Relaxed structures: HfFe6Ge6

In HfFe6Ge6, the spins of the Fe atoms were started parallel, alternating in sign from one plane of Fe to the next, or absent. The atoms, the lattice and the sizes of the moments relaxed in each state.

HfFe6Ge6 (P6/mmm), spins ferromagnetic, relaxed in PBEsol (GPAW):
{"group": "P6/mmm", "cell": {"a": 4.965, "c": 7.951}, "sites": [["Fe", "6i", 0, 0.5, 0.2488], ["Ge", "2c", "1/3", "2/3", 0], ["Ge", "2d", "1/3", "2/3", 0.5], ["Ge", "2e", 0, 0, 0.3412], ["Hf", "1a", 0, 0, 0]]}

HfFe6Ge6 (P6/mmm), spins alternating (0001) planes, relaxed in PBEsol (GPAW):
{"group": "P6/mmm", "cell": {"a": 4.967, "c": 7.972}, "sites": [["Fe", "6i", 0, 0.5, 0.2491], ["Ge", "2c", "1/3", "2/3", 0], ["Ge", "2d", "1/3", "2/3", 0.5], ["Ge", "2e", 0, 0, 0.341], ["Hf", "1a", 0, 0, 0]]}

HfFe6Ge6 (P6/mmm), no spin, relaxed in PBEsol (GPAW):
{"group": "P6/mmm", "cell": {"a": 4.994, "c": 7.755}, "sites": [["Fe", "6i", 0, 0.5, 0.248], ["Ge", "2c", "1/3", "2/3", 0], ["Ge", "2d", "1/3", "2/3", 0.5], ["Ge", "2e", 0, 0, 0.3418], ["Hf", "1a", 0, 0, 0]]}
